Trigonal SmFe2Ni from first principles

The starting structure is that of SmNi3 (R-3m), with the Ni on one of its sites replaced by Fe.

Method
VASP relaxed the atoms and the lattice in PBE, with PBE PAW potentials (Fe_pv, Ni_pv, Sm_3), a 520 eV cutoff, Gaussian smearing of 0.1 eV and 6×6×6 k-points along the computed cell's own vectors. The spins are collinear and spin–orbit coupling is left out, so no moment has an orbital part. An atom's moment is the part within a sphere round it, so the atoms' moments needn't add up to the cell's. In a test, such moments on V to Ni lay typically 0.2 to 0.4 μB from measured ordered moments. In a test, a search of spin orders like the one below ended with antiparallel spins for three in four known antiferromagnets, and with parallel ones for seven in eight ferromagnets.

Computing times, on virtual CPUs of a shared server
Method | k-points | Work | Runs | Total CPU time
PBE (VASP) | 6×6×6 | 1 cell of 12 atoms, relaxed | 6 | 15 h
A total includes any relaxation, mostly from another method's geometry, and further runs for band edges, spin states, other properties or references, whose cells and meshes can differ.

The 4f electrons of Sm are frozen in the core, as in Sm³⁺, so no computed moment includes theirs. By Hund's rules the free ion has 0.71 μB, from spin and orbit together, and a crystal's field can lower that. The PBE formation energy is against the pure elements, each relaxed by the same method, and has no fitted corrections. In a test on known compounds, such values lay typically 0.05 eV per atom from measured enthalpies, and over 0.18 in one case of ten. It doesn't show whether the crystal is stable against other compounds.

Results
Net spin moment of the 12-atom cell, without the 4f electrons of Sm: PBE gives 13.53 μB
Formation energy: PBE gives −0.078 eV/atom
Volume: PBE gives 15.52 Å³ per atom

In PBE the state given has parallel spins, and no gap or one of under 0.1 eV. Its spins started with sizes of 3 μB on Fe and 1.5 μB on Ni. The crystal was first relaxed from a start with parallel spins, and two other patterns of signs were then tried at that geometry. The first state is the one given. The nearest other had antiparallel spins that cancel, and lay 13 meV per atom of Fe or Ni above it. An order that wasn't tried may lie lower. The relaxation kept the symmetry of the atoms and their starting spins. Any distortions of under 0.02 Å were then averaged out.

Structure
The crystal is trigonal (R-3m). Its 12-atom cell in POSCAR format:
SmFe2Ni
1.0
-5.0407 0 0
2.5203 -4.3654 0
2.5203 1.4551 8.4613
Fe Ni Sm
6 3 3
Direct
0.8417 0.4208 0.7581
0.3373 0.9164 0.7581
0.3373 0.4208 0.7581
0.1583 0.5792 0.2419
0.6627 0.0836 0.2419
0.6627 0.5792 0.2419
0.3354 0.6677 0.0031
0.6646 0.3323 0.9969
0 0.5 0.5
0.7172 0.8586 0.5759
0.2828 0.1414 0.4241
0 0 0

Spin moments in μB, without the 4f electrons of Sm, in the same order of atoms:
PBE: 2.30 2.30 2.30 2.30 2.30 2.30 0.49 0.49 0.46 −0.31 −0.31 −0.24